Relaxed structures: Ga4BAs4Sb

In Ga4BAs4Sb, every Ga atom was replaced by Al or In. Each began in the structure of Ga4BAs4Sb, and the atoms and the lattice relaxed within its symmetry.

Ga4BAs4Sb (R3m), relaxed in r2SCAN+D4:
{"group": "R3m", "cell": {"a": 3.946, "c": 48.614}, "sites": [["As", "3a", 0, 0, 0.0555], ["As", "3a", 0, 0, 0.444], ["As", "3a", 0, 0, 0.6547], ["As", "3a", 0, 0, 0.8447], ["B", "3a", 0, 0, 0.4016], ["Ga", "3a", 0, 0, 0.0053], ["Ga", "3a", 0, 0, 0.1953], ["Ga", "3a", 0, 0, 0.605], ["Ga", "3a", 0, 0, 0.7946], ["Sb", "3a", 0, 0, 0.2492]]}

Al4BAs4Sb (R3m), relaxed in PBEsol:
{"group": "R3m", "cell": {"a": 3.957, "c": 49.131}, "sites": [["Al", "3a", 0, 0, 0.2056], ["Al", "3a", 0, 0, 0.3945], ["Al", "3a", 0, 0, 0.805], ["Al", "3a", 0, 0, 0.9943], ["As", "3a", 0, 0, 0.1556], ["As", "3a", 0, 0, 0.3449], ["As", "3a", 0, 0, 0.5562], ["As", "3a", 0, 0, 0.9442], ["B", "3a", 0, 0, 0.5984], ["Sb", "3a", 0, 0, 0.7513]]}

In4BAs4Sb (R3m), unstable to distortion according to a learned potential, relaxed in r2SCAN+D4:
{"group": "R3m", "cell": {"a": 4.208, "c": 52.095}, "sites": [["As", "3a", 0, 0, 0.0578], ["As", "3a", 0, 0, 0.4416], ["As", "3a", 0, 0, 0.6557], ["As", "3a", 0, 0, 0.8433], ["B", "3a", 0, 0, 0.4022], ["In", "3a", 0, 0, 0.0075], ["In", "3a", 0, 0, 0.1947], ["In", "3a", 0, 0, 0.6059], ["In", "3a", 0, 0, 0.7928], ["Sb", "3a", 0, 0, 0.2485]]}
